Relaxed structures: VPd5As

In VPd5As, one As atom in 4 was replaced by P, Sn or Sb. All runs used one cell of 28 atoms, in which the atoms and the lattice relaxed.

VPd5As (P4/mmm), spin-polarized, relaxed in r2SCAN:
{"group": "P4/mmm", "cell": {"a": 3.948, "c": 6.962}, "sites": [["As", "1d", 0.5, 0.5, 0.5], ["Pd", "1c", 0.5, 0.5, 0], ["Pd", "4i", 0, 0.5, 0.2791], ["V", "1a", 0, 0, 0]]}

VPd5As (P4/mmm), spin-polarized, relaxed in PBEsol:
{"group": "P4/mmm", "cell": {"a": 3.912, "c": 6.904}, "sites": [["As", "1d", 0.5, 0.5, 0.5], ["Pd", "1c", 0.5, 0.5, 0], ["Pd", "4i", 0, 0.5, 0.2763], ["V", "1a", 0, 0, 0]]}

P substituting for As in VPd5As (P4/mmm), 1 in 4, spin-polarized, relaxed in r2SCAN:
{"group": "I4/mmm", "cell": {"a": 7.878, "c": 13.84}, "sites": [["As", "2a", 0, 0, 0], ["As", "4c", 0, 0.5, 0], ["P", "2b", 0, 0, 0.5], ["Pd", "4d", 0, 0.5, 0.25], ["Pd", "4e", 0, 0, 0.2503], ["Pd", "16n", 0, 0.2462, 0.3929], ["Pd", "16n", 0, 0.2505, 0.1105], ["V", "8f", 0.25, 0.25, 0.25]]}

P substituting for As in VPd5As (P4/mmm), 1 in 4, spin-polarized, relaxed in PBEsol:
{"group": "I4/mmm", "cell": {"a": 7.813, "c": 13.696}, "sites": [["As", "2a", 0, 0, 0], ["As", "4c", 0, 0.5, 0], ["P", "2b", 0, 0, 0.5], ["Pd", "4d", 0, 0.5, 0.25], ["Pd", "4e", 0, 0, 0.2504], ["Pd", "16n", 0, 0.2463, 0.3918], ["Pd", "16n", 0, 0.2504, 0.1118], ["V", "8f", 0.25, 0.25, 0.25]]}

Sn substituting for As in VPd5As (P4/mmm), 1 in 4, spin-polarized, relaxed in r2SCAN:
{"group": "I4/mmm", "cell": {"a": 7.919, "c": 14.073}, "sites": [["As", "2a", 0, 0, 0], ["As", "4c", 0, 0.5, 0], ["Pd", "4d", 0, 0.5, 0.25], ["Pd", "4e", 0, 0, 0.2495], ["Pd", "16n", 0, 0.2489, 0.1103], ["Pd", "16n", 0, 0.2561, 0.3844], ["Sn", "2b", 0, 0, 0.5], ["V", "8f", 0.25, 0.25, 0.25]]}

Sn substituting for As in VPd5As (P4/mmm), 1 in 4, spin-polarized, relaxed in PBEsol:
{"group": "I4/mmm", "cell": {"a": 7.827, "c": 14.033}, "sites": [["As", "2a", 0, 0, 0], ["As", "4c", 0, 0.5, 0], ["Pd", "4d", 0, 0.5, 0.25], ["Pd", "4e", 0, 0, 0.2495], ["Pd", "16n", 0, 0.2493, 0.1121], ["Pd", "16n", 0, 0.2554, 0.3823], ["Sn", "2b", 0, 0, 0.5], ["V", "8f", 0.25, 0.25, 0.25]]}

Sb substituting for As in VPd5As (P4/mmm), 1 in 4, spin-polarized, relaxed in r2SCAN:
{"group": "I4/mmm", "cell": {"a": 7.924, "c": 14.084}, "sites": [["As", "2a", 0, 0, 0], ["As", "4c", 0, 0.5, 0], ["Pd", "4d", 0, 0.5, 0.25], ["Pd", "4e", 0, 0, 0.2495], ["Pd", "16n", 0, 0.2492, 0.1105], ["Pd", "16n", 0, 0.2553, 0.385], ["Sb", "2b", 0, 0, 0.5], ["V", "8f", 0.25, 0.25, 0.25]]}

Sb substituting for As in VPd5As (P4/mmm), 1 in 4, spin-polarized, relaxed in PBEsol:
{"group": "I4/mmm", "cell": {"a": 7.834, "c": 14.03}, "sites": [["As", "2a", 0, 0, 0], ["As", "4c", 0, 0.5, 0], ["Pd", "4d", 0, 0.5, 0.25], ["Pd", "4e", 0, 0, 0.249], ["Pd", "16n", 0, 0.2495, 0.1121], ["Pd", "16n", 0, 0.2547, 0.3828], ["Sb", "2b", 0, 0, 0.5], ["V", "8f", 0.25, 0.25, 0.25]]}
